Tetragonal Sc3RhNi2 from first principles

Sc3RhNi2 was modelled from Sc3PdNi2 (P4/mmm) by replacing Pd by Rh.

The DFT code relaxed the cell in r2SCAN, with the DFT code's soft PAW datasets, plane waves to 500 eV, Gaussian smearing of 0.1 eV. A copy was also relaxed with the hybrid HSE06.

Computing times, on virtual CPUs of a shared AMD EPYC server
Method | k-points | One run
r2SCAN | 12×12×4 | 28 s on 1 CPU
r2SCAN+rVV10 | 12×12×4 | 63 s on 1 CPU
HSE06 | 10×10×3 | 37 s on 4 CPUs
One run is the wall time to compute the 6-atom cell from scratch, at fixed geometry with those k-points, plus any analysis of its bands, orbitals and charges, which differs between methods.

The properties listed below are for a state with no moment on Ni. The plasma energy is the unscreened one, from the bands' slopes on the Fermi surface, which was sampled on a fine grid of its own, and not on the k-mesh. It is not the plasmon's energy, which is shifted by transitions between bands. Among metals that have been measured, Drude fits to optical data mostly come within 10% of such values for simple and noble metals. They are up to about 40% lower for transition metals and their compounds, and lower still for strongly correlated ones. The mean over directions is a root mean square. The resistivity is only the part that phonons cause in a perfect, ordered crystal, by the Boltzmann equation with harmonic phonons and no thermal expansion. In tests, half of 74 compounds measured 1.1 to 2 times r2SCAN's value, or 1.2 to 2.1 times PBEsol's, in part from their defects. A quarter measured more, carbides often several times as much, and a few about a third less than was computed. The mean over directions is the inverse of the mean conductivity, and is near a polycrystal's value. HSE06 tends to make a metal's bands too wide and its moments too large, so a GGA is often nearer to measurement.

The crystal is tetragonal (P4/mmm). Its primitive cell in extended XYZ format, in Å:
6
Lattice="3.1749 0 0 0 3.1749 0 0 0 9.4715" pbc="T T T"
Sc 0 0 0
Sc 0 0 3.106
Sc 0 0 6.366
Ni 1.587 1.587 1.548
Ni 1.587 1.587 7.924
Rh 1.587 1.587 4.736

Property | Method and value
Formation energy (eV/atom) | r2SCAN gives −0.680, HSE06 gives −0.750
Volume per atom (Å³) | r2SCAN gives 15.91, HSE06 gives 15.98
Resistivity from phonons at 300 K (mean over directions), in μΩ cm | r2SCAN gives 9.2
Drude plasma energy (mean over directions), in eV | r2SCAN gives 5.45

It has no band gap in r2SCAN, and the states at the Fermi level are mainly Sc d and Ni d. It has none in HSE06 either.

At 0 K, r2SCAN finds no imaginary vibration in a supercell of 192 atoms.